Crystal record: Hf2Si3C5 (Imm2)

This crystal was modelled from Ti2Si3C5 (Imm2; itself made from SiC by substitution) by replacing Ti by Hf.

Structure relaxed by PBEsol in the program VASP. Relaxed separately: the machine-learned potential PET-OMat-S and r2SCAN (our DFT code).

Computing times, on virtual CPUs of a shared AMD EPYC server
Method | k-points | One run
PBEsol (VASP) | 9×9×9 | not given
r2SCAN (our DFT code) | 9×9×9 | 83 s on 1 CPU
MVS (VASP) | 9×9×9 | not given
HSE06 (our DFT code) | 9×9×9 | 99 s on 12 CPUs
M06-SX (VASP) | 5×5×5 | not given
PET-OMat-S | n/a | under 1 s on 1 CPU
One run is the wall time to compute the 10-atom cell from scratch, at fixed geometry with those k-points, plus any analysis of its bands, orbitals and charges, which differs between methods.

The cell's proportions changed by 46% as it relaxed. The formation energy's elemental references include diamond-cubic C.

The crystal is orthorhombic (Imm2). Its primitive cell in POSCAR format:
Hf2Si3C5
1.0
-3.2532 0 0
0 0 -3.5641
1.6266 -9.5984 -1.7821
C Si Hf
5 3 2
Direct
0 0.9969 0
0.5838 0.4194 0.1676
0.1886 0.9259 0.3773
0.8114 0.3031 0.6227
0.4162 0.5871 0.8324
0.5 0.7419 0
0.0888 0.1517 0.1776
0.9112 0.3293 0.8224
0.6937 0.4537 0.3873
0.3063 0.841 0.6127

At 0 K, PBEsol finds no imaginary vibration at the zone centre, though r2SCAN finds almost no stiffness against one strain.

Formation energy (eV/atom): PBEsol gives −0.174, PET-OMat-S gives −0.155, r2SCAN gives −0.250
Volume per atom (Å³): PBEsol gives 11.13, PET-OMat-S gives 11.38, r2SCAN gives 11.50
Bulk modulus (GPa): PBEsol gives 204, PET-OMat-S gives 185
Shear modulus (GPa): PBEsol gives 130, PET-OMat-S gives 113
Debye temperature from elasticity (K): PBEsol gives 617, PET-OMat-S gives 578
Highest TO phonon at Γ (cm⁻¹): PBEsol gives 905, PET-OMat-S gives 894, r2SCAN gives 905

It has no band gap in PBEsol. It has none in HSE06 either.